Relaxed structures: InGaMgO4

Films of InGaMgO4 with (11-20) faces were cut to different thicknesses. Each has the bulk's composition, and bare surfaces. The in-plane lattice was held at the bulk's, and all atoms relaxed.

The (11-20) surface of InGaMgO4 (R3m), 5.0 Å film, relaxed in PBEsol:
21
Lattice="8.6509 0 0 -1.2925 5.6455 0 0 0 16.3438" pbc="T T F"
O 2.831 3.721 6.431
O 6.486 4.31 6.413
O 0.707 1.421 6.529
O 4.85 1.939 6.516
Mg 2.686 1.764 6.567
In 7.878 2.813 6.619
Ga 4.68 3.796 6.633
In -0.017 0.071 8.172
O 3.169 0.725 8.172
Ga 5.156 1.104 8.172
O 7.078 1.58 8.172
O 0.078 4.081 8.172
Mg 2.089 4.443 8.172
O 4.445 4.924 8.172
In 7.878 2.813 9.725
Ga 4.68 3.796 9.711
O 0.707 1.421 9.815
Mg 2.686 1.764 9.777
O 4.85 1.939 9.828
O 2.831 3.721 9.913
O 6.486 4.31 9.931

The (11-20) surface of InGaMgO4 (R3m), 6.7 Å film, relaxed in PBEsol:
28
Lattice="8.6509 0 0 -1.2925 5.6455 0 0 0 18.0157" pbc="T T F"
O 2.85 3.715 6.369
O 6.461 4.332 6.433
O 0.715 1.427 6.526
O 4.908 1.966 6.508
Mg 2.69 1.773 6.6
In 7.838 2.791 6.719
Ga 4.671 3.814 6.665
In -0.008 0.035 8.035
Ga 5.203 1.13 8.136
Mg 2.07 4.44 8.078
O 3.24 0.752 8.205
O 0.094 4.054 8.158
O 4.303 4.905 8.227
O 7.119 1.564 8.276
O 6.472 4.386 9.74
O 4.95 2.082 9.789
O 2.594 3.574 9.811
O 0.741 1.231 9.858
Mg 2.716 1.618 9.937
Ga 4.557 3.952 9.88
In -0.654 2.857 9.981
In 7.192 5.614 11.297
Ga 5.318 0.991 11.351
Mg 2.044 4.596 11.416
O 0.069 4.25 11.49
O 4.262 4.788 11.508
O 3.496 0.892 11.646
O 7.108 1.509 11.583

The (11-20) surface of InGaMgO4 (R3m), 8.4 Å film, relaxed in PBEsol:
35
Lattice="8.6509 0 0 -1.2925 5.6455 0 0 0 19.6876" pbc="T T F"
O 2.85 3.717 6.381
O 6.469 4.336 6.441
O 0.709 1.413 6.542
O 4.907 1.972 6.506
Mg 2.687 1.77 6.572
In 7.846 2.791 6.669
Ga 4.676 3.817 6.653
In 8.617 0.026 8.109
O 0.106 4.042 8.139
Mg 2.084 4.435 8.103
O 3.251 0.743 8.161
Ga 5.189 1.147 8.154
O 7.088 1.592 8.237
O 4.339 4.923 8.216
O 0.717 1.179 9.844
Mg 2.667 1.599 9.844
O 4.893 2.077 9.844
In 7.992 2.841 9.844
O 2.654 3.589 9.844
Ga 4.613 3.986 9.844
O 6.517 4.431 9.844
O 3.251 0.743 11.527
Ga 5.189 1.147 11.533
O 7.088 1.592 11.451
O 0.106 4.042 11.549
O 4.339 4.923 11.472
In 8.617 0.026 11.579
Mg 2.084 4.435 11.584
In 7.846 2.791 13.018
Ga 4.676 3.817 13.035
O 0.709 1.413 13.145
Mg 2.687 1.77 13.116
O 4.907 1.972 13.181
O 6.469 4.336 13.246
O 2.85 3.717 13.307
